Crystal record: B5N2As3 (R3m)

B5N2As3 was derived from Ga5N2As3 (R3m; itself made from GaAs by substitution) by replacing Ga by B.

Method
Structure relaxed by r2SCAN in our DFT code. Relaxed separately: the machine-learned potential SevenNet-0.

Computing times, on virtual CPUs of a shared AMD EPYC server
Method | k-points | One run
r2SCAN (our DFT code) | 12×12×12 | 2.5 min on 1 CPU
r2SCAN+SOC (our DFT code) | 12×12×12 | 2.9 min on 2 CPUs
HSE06 (our DFT code) | 11×11×11 | 47 s on 16 CPUs
SevenNet-0 | n/a | under 1 s on 1 CPU
One run is the wall time to compute the 10-atom cell from scratch, at fixed geometry with those k-points, plus any analysis of its bands, orbitals and charges, which differs between methods.

A machine-learned potential finds that this structure, once disturbed, distorts and gains at least 242 meV per atom. The density of states is a broadened average over interpolated bands, and can be 20% or more from the value at the Fermi level itself.

Structure
The crystal is trigonal (R3m). Its primitive cell in extended XYZ format, in Å:
10
Lattice="-3.1152 0 0 1.5576 -2.6978 0 1.5576 0.8993 12.6449" pbc="T T T"
N 0 -1.799 10.754
N 0 0 5.836
B 0 -1.799 12.318
B 1.558 -0.899 10.248
B 0 0 7.402
B 0 -1.799 5.332
B -1.558 -0.899 2.522
As 1.558 -0.899 8.209
As 0 -1.799 3.285
As -1.558 -0.899 0.481

Properties
Property | Method and value
Formation energy (eV/atom) | r2SCAN gives 0.122, SevenNet-0 gives 0.138
Volume per atom (Å³) | r2SCAN gives 10.63, SevenNet-0 gives 10.36
Density of states at E_F (states/eV per atom) | r2SCAN gives 0.02
Highest phonon at Γ (cm⁻¹) | r2SCAN gives 1003, SevenNet-0 gives 1076

It has no band gap in r2SCAN. Local-orbital rev-vdW-DF2 in the program CP2K has no result, as it failed a test of convergence.

Stability
At 0 K, r2SCAN finds no imaginary vibration at the zone centre, though SevenNet-0 finds it unstable against strain. In r2SCAN it is unstable against its elements.